ScRh2Cu (P4/mmm)

ScRh2Cu was derived from ScRh2Pt (P4/mmm) by replacing Pt by Cu.

Structure relaxed by r2SCAN in a DFT program. Relaxed separately: the hybrid HSE06.

Computing times, on virtual CPUs of a shared AMD EPYC server
Method | k-points | One run
r2SCAN | 10×10×11 | 47 s on 1 CPU
r2SCAN+rVV10 | 10×10×11 | 29 s on 1 CPU
HSE06 | 8×8×9 | 43 s on 4 CPUs
One run is the wall time to compute the 4-atom cell from scratch, at fixed geometry with those k-points, plus any analysis of its bands, orbitals and charges, which differs between methods.

The plasma energy is the unscreened one, from the bands' slopes on the Fermi surface, which was sampled on a fine grid of its own, and not on the k-mesh. It is not the plasmon's energy, which is shifted by transitions between bands. Among metals that have been measured, Drude fits to optical data mostly come within 10% of such values for simple and noble metals. They are up to about 40% lower for transition metals and their compounds, and lower still for strongly correlated ones. The mean over directions is a root mean square. The resistivity is only the part that phonons cause in a perfect, ordered crystal, by the Boltzmann equation with harmonic phonons and no thermal expansion. In tests, half of 74 compounds measured 1.1 to 2 times r2SCAN's value, or 1.2 to 2.1 times PBEsol's, in part from their defects. A quarter measured more, carbides often several times as much, and a few about a third less than was computed. The mean over directions is the inverse of the mean conductivity, and is near a polycrystal's value. HSE06 tends to make a metal's bands too wide and its moments too large, so a GGA is often nearer to measurement.

Tetragonal, P4/mmm (No. 123), with a = 3.973 Å, c = 3.636 Å
Sc 1a (0, 0, 0)
Rh 2e (0, 1/2, 1/2)
Cu 1c (1/2, 1/2, 0)

At 0 K, r2SCAN finds no imaginary vibration in a supercell of 108 atoms.

Property | Method and value
Formation energy (eV/atom) | r2SCAN gives −0.566, HSE06 gives −0.651
Volume per atom (Å³) | r2SCAN gives 14.35, HSE06 gives 14.40
Resistivity from phonons at 300 K (mean over directions), in μΩ cm | r2SCAN gives 26.6
Drude plasma energy (mean over directions), in eV | r2SCAN gives 4.96

It has no band gap in r2SCAN, and the states at the Fermi level are mainly Rh d. It has none in HSE06 either.